Relaxed structures: Bi3Sb3Se4Te5

In a sheet of Bi3Sb3Se4Te5, a fraction x of the Bi atoms was replaced by As. Every composition used one cell of 15 atoms with 3 of these sites, and the atoms and the in-plane lattice relaxed.

A sheet of Bi2AsSb3Se4Te5, relaxed in LDA:
15
Lattice="-10.8601 -0.0075 0 0.7729 -4.0163 0 0 0 20.0256" pbc="T T F"
Te -5.567 -3.154 6.548
Te -9.169 -1.765 6.645
Se -2.355 -0.453 6.697
As -7.722 -3.569 8.208
Sb -0.812 -2.239 8.187
Sb -4.637 -0.892 8.188
Se -10.051 -4.017 9.884
Se -7.018 -1.351 9.876
Se -3.108 -2.681 9.972
Sb -5.473 -3.136 11.697
Bi -9.297 -1.789 11.764
Bi -2.304 -0.443 11.803
Te -4.75 -0.914 13.466
Te -7.68 -3.561 13.552
Te -0.753 -2.227 13.635

A sheet of BiAs2Sb3Se4Te5, relaxed in LDA:
15
Lattice="-10.7209 -0.0104 0 0.7619 -3.9591 0 0 0 19.8438" pbc="T T F"
Te -5.466 -3.105 6.514
Te -9.056 -1.743 6.53
Se -2.332 -0.449 6.601
As -7.649 -3.525 8.142
Sb -0.789 -2.205 8.115
Sb -4.538 -0.873 8.176
Se -6.948 -1.337 9.798
Se -0.012 -0.002 9.846
Se -2.99 -2.628 9.993
Sb -5.374 -3.087 11.591
Bi -9.204 -1.771 11.699
As -2.331 -0.449 11.658
Te -0.979 -2.241 13.309
Te -4.484 -0.863 13.271
Te -7.562 -3.508 13.517

A sheet of As3Sb3Se4Te5, relaxed in LDA:
15
Lattice="-10.5612 -0.008 0 0.7514 -3.9043 0 0 0 19.662" pbc="T T F"
Te -5.381 -3.06 6.408
Te -8.938 -1.72 6.432
Se -2.276 -0.438 6.571
As -7.537 -3.475 8.069
Sb -0.746 -2.168 8.106
Sb -4.503 -0.867 8.123
Se -6.905 -1.329 9.767
Se -9.758 -3.902 9.871
Se -2.957 -2.594 9.92
Sb -5.317 -3.048 11.535
As -9.1 -1.751 11.526
As -2.225 -0.428 11.543
Te -0.735 -2.166 13.107
Te -7.716 -3.509 13.191
Te -4.385 -0.844 13.231
